Relaxed structures: Ti2AlN

In Ti2AlN, one N atom in 8 was replaced by H or Cl. All runs used one cell of 32 atoms, in which the atoms and the lattice relaxed.

H substituting for N in Ti2AlN (P63/mmc), 1 in 8, relaxed in r2SCAN:
{"group": "P-3m1", "cell": {"a": 5.957, "c": 13.634}, "sites": [["Al", "2d", "1/3", "2/3", 0.7488], ["Al", "6i", 0.1673, 0.3345, 0.2501], ["H", "1a", 0, 0, 0], ["N", "1b", 0, 0, 0.5], ["N", "3e", 0, 0.5, 0], ["N", "3f", 0, 0.5, 0.5], ["Ti", "2d", "1/3", "2/3", 0.0838], ["Ti", "2d", "1/3", "2/3", 0.4157], ["Ti", "6i", 0.1664, 0.3328, 0.5857], ["Ti", "6i", 0.1728, 0.3457, 0.9125]]}

H substituting for N in Ti2AlN (P63/mmc), 1 in 8, relaxed in PBEsol:
{"group": "P-3m1", "cell": {"a": 5.933, "c": 13.54}, "sites": [["Al", "2d", "1/3", "2/3", 0.749], ["Al", "6i", 0.1669, 0.3339, 0.25], ["H", "1a", 0, 0, 0], ["N", "1b", 0, 0, 0.5], ["N", "3e", 0, 0.5, 0], ["N", "3f", 0, 0.5, 0.5], ["Ti", "2d", "1/3", "2/3", 0.0834], ["Ti", "2d", "1/3", "2/3", 0.4162], ["Ti", "6i", 0.1665, 0.333, 0.585], ["Ti", "6i", 0.1723, 0.3447, 0.9132]]}

Cl substituting for N in Ti2AlN (P63/mmc), 1 in 8, relaxed in r2SCAN:
{"group": "P-3m1", "cell": {"a": 6.019, "c": 13.706}, "sites": [["Al", "2d", "1/3", "2/3", 0.7435], ["Al", "6i", 0.1688, 0.3376, 0.2521], ["Cl", "1a", 0, 0, 0], ["N", "1b", 0, 0, 0.5], ["N", "3e", 0, 0.5, 0], ["N", "3f", 0, 0.5, 0.5], ["Ti", "2d", "1/3", "2/3", 0.0849], ["Ti", "2d", "1/3", "2/3", 0.4166], ["Ti", "6i", 0.1663, 0.3325, 0.5842], ["Ti", "6i", 0.1802, 0.3603, 0.9063]]}

Cl substituting for N in Ti2AlN (P63/mmc), 1 in 8, relaxed in PBEsol:
{"group": "P-3m1", "cell": {"a": 5.993, "c": 13.602}, "sites": [["Al", "2d", "1/3", "2/3", 0.7441], ["Al", "6i", 0.1684, 0.3367, 0.2519], ["Cl", "1a", 0, 0, 0], ["N", "1b", 0, 0, 0.5], ["N", "3e", 0, 0.5, 0], ["N", "3f", 0, 0.5, 0.5], ["Ti", "2d", "1/3", "2/3", 0.0845], ["Ti", "2d", "1/3", "2/3", 0.4169], ["Ti", "6i", 0.1663, 0.3326, 0.5838], ["Ti", "6i", 0.1794, 0.3588, 0.9079]]}
